Relaxed structures: GaAlP2

In GaAlP2, every Ga atom was replaced by B, Sc or In. Each began in the structure of GaAlP2, and the atoms and the lattice relaxed within its symmetry.

ScAlP2 (P3m1), held on the lattice of GaAlP2, relaxed in PBEsol (ABINIT):
{"group": "P3m1", "cell": {"a": 3.848, "c": 6.333}, "sites": [["Al", "1a", 0, 0, 0.503], ["P", "1a", 0, 0, 0.1427], ["P", "1b", "1/3", "2/3", 0.6063], ["Sc", "1b", "1/3", "2/3", 0.9981]]}
